Relaxed structures: MgO

Biaxial strain was applied to MgO in the (11-20) plane. Positive strain is tensile. The atoms and the rest of the lattice relaxed, so that the only stress is the imposed one.

MgO (P63/mmc), relaxed in TPSSh (VASP):
{"group": "P6_3/mmc", "cell": {"a": 3.493, "c": 4.196}, "sites": [["Mg", "2c", "1/3", "2/3", 0.25], ["O", "2d", "1/3", "2/3", 0.75]]}

MgO (P63/mmc), relaxed in HSE06 (VASP):
{"group": "P6_3/mmc", "cell": {"a": 3.484, "c": 4.181}, "sites": [["Mg", "2c", "1/3", "2/3", 0.25], ["O", "2d", "1/3", "2/3", 0.75]]}

MgO (P63/mmc), -1.5% biaxial strain in the (11-20) plane, relaxed in r2SCAN (VASP):
{"group": "Cmcm", "cell": {"a": 3.538, "b": 5.935, "c": 4.112}, "sites": [["Mg", "4c", 0, 0.331, 0.75], ["O", "4c", 0, 0.3304, 0.25]]}

MgO (P63/mmc), -1.5% biaxial strain in the (11-20) plane, relaxed in PBEsol (Quantum ESPRESSO):
{"group": "Cmcm", "cell": {"a": 3.555, "b": 5.962, "c": 4.134}, "sites": [["Mg", "4c", 0, 0.331, 0.75], ["O", "4c", 0, 0.3304, 0.25]]}

MgO (P63/mmc), -1.5% biaxial strain in the (11-20) plane, relaxed in TPSSh (VASP):
{"group": "Cmcm", "cell": {"a": 3.554, "b": 5.959, "c": 4.133}, "sites": [["Mg", "4c", 0, 0.331, 0.75], ["O", "4c", 0, 0.3303, 0.25]]}

MgO (P63/mmc), -1.5% biaxial strain in the (11-20) plane, relaxed in HSE06 (VASP):
{"group": "Cmcm", "cell": {"a": 3.541, "b": 5.944, "c": 4.118}, "sites": [["Mg", "4c", 0, 0.3311, 0.75], ["O", "4c", 0, 0.3304, 0.25]]}

MgO (P63/mmc), -0.75% biaxial strain in the (11-20) plane, relaxed in r2SCAN (VASP):
{"group": "Cmcm", "cell": {"a": 3.508, "b": 5.981, "c": 4.143}, "sites": [["Mg", "4c", 0, 0.3322, 0.75], ["O", "4c", 0, 0.3319, 0.25]]}

MgO (P63/mmc), -0.75% biaxial strain in the (11-20) plane, relaxed in PBEsol (Quantum ESPRESSO):
{"group": "Cmcm", "cell": {"a": 3.524, "b": 6.007, "c": 4.166}, "sites": [["Mg", "4c", 0, 0.3322, 0.75], ["O", "4c", 0, 0.3319, 0.25]]}

MgO (P63/mmc), -0.75% biaxial strain in the (11-20) plane, relaxed in TPSSh (VASP):
{"group": "Cmcm", "cell": {"a": 3.523, "b": 6.005, "c": 4.164}, "sites": [["Mg", "4c", 0, 0.3322, 0.75], ["O", "4c", 0, 0.3319, 0.25]]}

MgO (P63/mmc), -0.75% biaxial strain in the (11-20) plane, relaxed in HSE06 (VASP):
{"group": "Cmcm", "cell": {"a": 3.513, "b": 5.989, "c": 4.15}, "sites": [["Mg", "4c", 0, 0.3323, 0.75], ["O", "4c", 0, 0.3319, 0.25]]}

MgO (P63/mmc), +0.75% biaxial strain in the (11-20) plane, relaxed in r2SCAN (VASP):
{"group": "Cmcm", "cell": {"a": 3.451, "b": 6.071, "c": 4.206}, "sites": [["Mg", "4c", 0, 0.3344, 0.25], ["O", "4c", 0, 0.3347, 0.75]]}

MgO (P63/mmc), +0.75% biaxial strain in the (11-20) plane, relaxed in PBEsol (Quantum ESPRESSO):
{"group": "Cmcm", "cell": {"a": 3.466, "b": 6.098, "c": 4.229}, "sites": [["Mg", "4c", 0, 0.3344, 0.25], ["O", "4c", 0, 0.3347, 0.75]]}

MgO (P63/mmc), +0.75% biaxial strain in the (11-20) plane, relaxed in TPSSh (VASP):
{"group": "Cmcm", "cell": {"a": 3.464, "b": 6.096, "c": 4.227}, "sites": [["Mg", "4c", 0, 0.3344, 0.25], ["O", "4c", 0, 0.3347, 0.75]]}

MgO (P63/mmc), +0.75% biaxial strain in the (11-20) plane, relaxed in HSE06 (VASP):
{"group": "Cmcm", "cell": {"a": 3.456, "b": 6.08, "c": 4.213}, "sites": [["Mg", "4c", 0, 0.3343, 0.25], ["O", "4c", 0, 0.3347, 0.75]]}

MgO (P63/mmc), +1.5% biaxial strain in the (11-20) plane, relaxed in r2SCAN (VASP):
{"group": "Cmcm", "cell": {"a": 3.425, "b": 6.116, "c": 4.237}, "sites": [["Mg", "4c", 0, 0.3354, 0.25], ["O", "4c", 0, 0.3359, 0.75]]}

MgO (P63/mmc), +1.5% biaxial strain in the (11-20) plane, relaxed in PBEsol (Quantum ESPRESSO):
{"group": "Cmcm", "cell": {"a": 3.44, "b": 6.144, "c": 4.26}, "sites": [["Mg", "4c", 0, 0.3354, 0.25], ["O", "4c", 0, 0.3359, 0.75]]}

MgO (P63/mmc), +1.5% biaxial strain in the (11-20) plane, relaxed in TPSSh (VASP):
{"group": "Cmcm", "cell": {"a": 3.437, "b": 6.141, "c": 4.259}, "sites": [["Mg", "4c", 0, 0.3354, 0.25], ["O", "4c", 0, 0.3359, 0.75]]}

MgO (P63/mmc), +1.5% biaxial strain in the (11-20) plane, relaxed in HSE06 (VASP):
{"group": "Cmcm", "cell": {"a": 3.43, "b": 6.125, "c": 4.244}, "sites": [["Mg", "4c", 0, 0.3353, 0.25], ["O", "4c", 0, 0.3359, 0.75]]}

MgO (P63/mmc), +1.5% biaxial strain in the (11-20) plane, other dimensions held, relaxed in r2SCAN (VASP):
{"group": "Cmcm", "cell": {"a": 3.479, "b": 6.116, "c": 4.237}, "sites": [["Mg", "4c", 0, 0.3343, 0.25], ["O", "4c", 0, 0.3346, 0.75]]}

MgO (P63/mmc), +1.5% biaxial strain in the (11-20) plane, other dimensions held, relaxed in PBEsol (Quantum ESPRESSO):
{"group": "Cmcm", "cell": {"a": 3.495, "b": 6.144, "c": 4.26}, "sites": [["Mg", "4c", 0, 0.3343, 0.25], ["O", "4c", 0, 0.3346, 0.75]]}

MgO (P63/mmc), +1.5% biaxial strain in the (11-20) plane, other dimensions held, relaxed in TPSSh (VASP):
{"group": "Cmcm", "cell": {"a": 3.493, "b": 6.141, "c": 4.259}, "sites": [["Mg", "4c", 0, 0.3343, 0.25], ["O", "4c", 0, 0.3346, 0.75]]}

MgO (P63/mmc), +1.5% biaxial strain in the (11-20) plane, other dimensions held, relaxed in HSE06 (VASP):
{"group": "Cmcm", "cell": {"a": 3.484, "b": 6.125, "c": 4.244}, "sites": [["Mg", "4c", 0, 0.3343, 0.25], ["O", "4c", 0, 0.3346, 0.75]]}
